Tetragonal SnPb5Ge6 from first principles

SnPb5Ge6 was derived from SnSi5Ge6 (P-4m2; itself made from SiGe by substitution) by replacing Si by Pb.

PBE: plane-wave DFT (VASP), gave the structure
PET-OMAD-S: machine-learned potential, relaxed for itself
r2SCAN: meta-GGA DFT (VASP), relaxed for itself

Computing times, on virtual CPUs of a shared server
Method | k-points | One run
PBE (VASP) | 7×7×2 | 3.4 min on 8 CPUs
r2SCAN (VASP) | 7×7×2 | 4.7 min on 4 CPUs
PET-OMAD-S | n/a | under 1 s on 1 CPU
One run is the wall time to compute the 12-atom cell from scratch, at fixed geometry with those k-points, plus any analysis of its bands, orbitals and charges, which differs between methods.

The density of states is a broadened average over interpolated bands, and can be 20% or more from the value at the Fermi level itself. The orbitals' densities at the program's own Fermi level add up to more than the PBE density of states. Two such values in three are over 10% too low, and some by half.

Formation energy (eV/atom): PBE gives 0.221, PET-OMAD-S gives 0.232, r2SCAN gives 0.216
Volume per atom (Å³): PBE gives 32.91, PET-OMAD-S gives 31.12, r2SCAN gives 31.59
Bulk modulus (GPa): PET-OMAD-S gives 42
Density of states within 0.4 eV of E_F (states/eV per atom): PBE gives 0.20, r2SCAN gives 0.14

It has no band gap in PBE, and the states at the Fermi level are mainly Ge p and Pb p.

At 0 K, PET-OMAD-S finds no imaginary vibration in a supercell of 48 atoms. In PBE it is unstable against its elements.

The crystal is tetragonal (P-4m2). Its primitive cell in fractional coordinates:
a, b, c = 4.53, 4.53, 19.241 Å; α, β, γ = 90°, 90°, 90°
Pb 0 0 0
Pb 0.5 0.5 0.1686
Pb 0 0 0.3368
Pb 0 0 0.6632
Pb 0.5 0.5 0.8314
Ge 0 0.5 0.0843
Ge 0.5 0 0.253
Ge 0 0.5 0.4212
Ge 0.5 0 0.5788
Ge 0 0.5 0.747
Ge 0.5 0 0.9157
Sn 0.5 0.5 0.5